Computed properties of ZnSnAs2 (Ama2)

ZnSnAs2 was built from ZnSnAs2 (I-42d) by rearranging the Zn and Sn atoms into a pattern of space group Ama2.

We optimised the atoms and lattice with plane-wave r2SCAN in VASP, keeping the symmetry. For comparison we relaxed it with PBEsol (VASP) and the machine-learned potential PET-OMAD-S.

Computing times, on virtual CPUs of a shared Intel Xeon server
Method | k-points | One run
r2SCAN (VASP) | 4×4×3 | not given
r2SCAN (GPAW) | 4×4×3 | 16 min on 8 CPUs
PBEsol (VASP) | 4×4×3 | not given
mBEEF (VASP) | 4×4×3 | not given
r2SCAN0 (VASP) | 2×2×2 | not given
HSE06 (VASP) | 2×2×2 | not given
PET-OMAD-S | n/a | under 1 s on 1 CPU
One run is the wall time to compute the 16-atom cell from scratch, at fixed geometry with those k-points, plus any analysis of its bands, orbitals and charges, which differs between methods.

data_ZnSnAs2
_symmetry_space_group_name_H-M 'Ama2'
_symmetry_Int_Tables_number 40
_cell_length_a 8.304
_cell_length_b 8.302
_cell_length_c 11.752
_cell_angle_alpha 90
_cell_angle_beta 90
_cell_angle_gamma 90
loop_
_atom_site_label
_atom_site_fract_x
_atom_site_fract_y
_atom_site_fract_z
Zn1 0.25 0.2697 0.249
Zn2 0 0 0.9907
Sn1 0 0 0.5074
As1 0.25 0.0125 0.3664
As2 0.25 0.4883 0.3845
As3 0.0109 0.2327 0.1253
Sn2 0.25 0.2347 0.7513

Zn has 4 As at 2.41 to 2.54 Å; Sn has 4 As at 2.58 to 2.67 Å.

Property | Method and value
Formation energy (eV/atom) | r2SCAN gives −0.242, PBEsol gives −0.129, PET-OMAD-S gives −0.134
Volume per atom (Å³) | r2SCAN gives 25.32, PBEsol gives 25.06, PET-OMAD-S gives 25.03
Bulk modulus (GPa) | PET-OMAD-S gives 57

It has no band gap in r2SCAN.

A sample of this composition has been made, with a cell that fits I-42d (quoted by Martinez et al., 2015).

At 0 K, PET-OMAD-S finds no imaginary vibration at the zone centre. In r2SCAN another ordering, of space group Fdd2, lies 22 meV/atom lower.